Relaxed structures: PbSb2Te4

In a sheet of PbSb2Te4, every Pb atom was replaced by Ge, Sn or Ba. Each began in the structure of PbSb2Te4, and the atoms and the in-plane lattice relaxed within its symmetry.

A sheet of PbSb2Te4, relaxed in PBEsol (GPAW):
7
Lattice="4.306 0 0 -2.153 3.7291 0 0 0 24.2262" pbc="T T F"
Te 0 0 6.556
Sb 0 2.486 8.195
Te 2.153 1.243 10.126
Pb 0 0 12.113
Te 0 2.486 14.101
Sb 2.153 1.243 16.031
Te 0 0 17.67

A sheet of PbSb2Te4, relaxed in rVV10 (VASP):
7
Lattice="4.4347 0 0 -2.2173 3.8405 0 0 0 24.2262" pbc="T T F"
Te 0 0 6.393
Sb 0 2.56 8.066
Te 2.217 1.28 10.078
Pb 0 0 12.113
Te 0 2.56 14.148
Sb 2.217 1.28 16.16
Te 0 0 17.833

A sheet of PbSb2Te4, relaxed in vdW-DF (SIESTA):
7
Lattice="4.5132 0 0 -2.2566 3.9085 0 0 0 24.2262" pbc="T T F"
Te 0 0 6.329
Sb 0 2.606 8.013
Te 2.257 1.303 10.054
Pb 0 0 12.113
Te 0 2.606 14.172
Sb 2.257 1.303 16.213
Te 0 0 17.897

A sheet of GeSb2Te4, relaxed in vdW-DF (SIESTA):
7
Lattice="4.4155 0 0 -2.2077 3.8239 0 0 0 23.7309" pbc="T T F"
Te 0 0 6.265
Sb 0 2.549 8.004
Te 2.208 1.275 10.099
Ge 0 0 11.865
Te 0 2.549 13.632
Sb 2.208 1.275 15.727
Te 0 0 17.465

A sheet of SnSb2Te4, relaxed in PBEsol (GPAW):
7
Lattice="4.279 0 0 -2.1395 3.7057 0 0 0 24.2015" pbc="T T F"
Te 0 0 6.599
Sb 0 2.47 8.256
Te 2.14 1.235 10.214
Sn 0 0 12.101
Te 0 2.47 13.988
Sb 2.14 1.235 15.946
Te 0 0 17.602

A sheet of SnSb2Te4, relaxed in vdW-DF (SIESTA):
7
Lattice="4.4848 0 0 -2.2424 3.884 0 0 0 24.2015" pbc="T T F"
Te 0 0 6.365
Sb 0 2.589 8.065
Te 2.242 1.295 10.13
Sn 0 0 12.101
Te 0 2.589 14.071
Sb 2.242 1.295 16.136
Te 0 0 17.836

A sheet of BaSb2Te4, relaxed in PBEsol (GPAW):
7
Lattice="4.3778 0 0 -2.1889 3.7913 0 0 0 24.4723" pbc="T T F"
Te 0 0 6.426
Sb 0 2.528 8.04
Te 2.189 1.264 9.962
Ba 0 0 12.236
Te 0 2.528 14.511
Sb 2.189 1.264 16.433
Te 0 0 18.047

A sheet of BaSb2Te4, relaxed in rVV10 (VASP):
7
Lattice="4.5074 0 0 -2.2537 3.9035 0 0 0 24.4723" pbc="T T F"
Te 0 0 6.312
Sb 0 2.602 7.959
Te 2.254 1.301 9.965
Ba 0 0 12.236
Te 0 2.602 14.507
Sb 2.254 1.301 16.513
Te 0 0 18.16

A sheet of BaSb2Te4, relaxed in vdW-DF (SIESTA):
7
Lattice="4.6003 0 0 -2.3001 3.9839 0 0 0 24.4723" pbc="T T F"
Te 0 0 6.293
Sb 0 2.656 7.943
Te 2.3 1.328 9.98
Ba 0 0 12.236
Te 0 2.656 14.493
Sb 2.3 1.328 16.529
Te 0 0 18.179

A sheet of BaSb2Te4, held on the lattice of PbSb2Te4, relaxed in PBEsol (GPAW):
7
Lattice="4.3058 0 0 -2.1529 3.7289 0 0 0 24.2262" pbc="T T F"
Te 0 0 6.211
Sb 0 2.486 7.861
Te 2.153 1.243 9.809
Ba 0 0 12.113
Te 0 2.486 14.417
Sb 2.153 1.243 16.365
Te 0 0 18.015

A sheet of BaSb2Te4, held on the lattice of PbSb2Te4, relaxed in r2SCAN (VASP):
7
Lattice="4.3731 0 0 -2.1866 3.7872 0 0 0 24.2262" pbc="T T F"
Te 0 0 6.171
Sb 0 2.525 7.815
Te 2.187 1.262 9.797
Ba 0 0 12.113
Te 0 2.525 14.429
Sb 2.187 1.262 16.411
Te 0 0 18.055

A sheet of BaSb2Te4, held on the lattice of PbSb2Te4, relaxed in vdW-DF (SIESTA):
7
Lattice="4.5132 0 0 -2.2566 3.9085 0 0 0 24.2262" pbc="T T F"
Te 0 0 6.063
Sb 0 2.606 7.752
Te 2.257 1.303 9.817
Ba 0 0 12.113
Te 0 2.606 14.409
Sb 2.257 1.303 16.474
Te 0 0 18.163
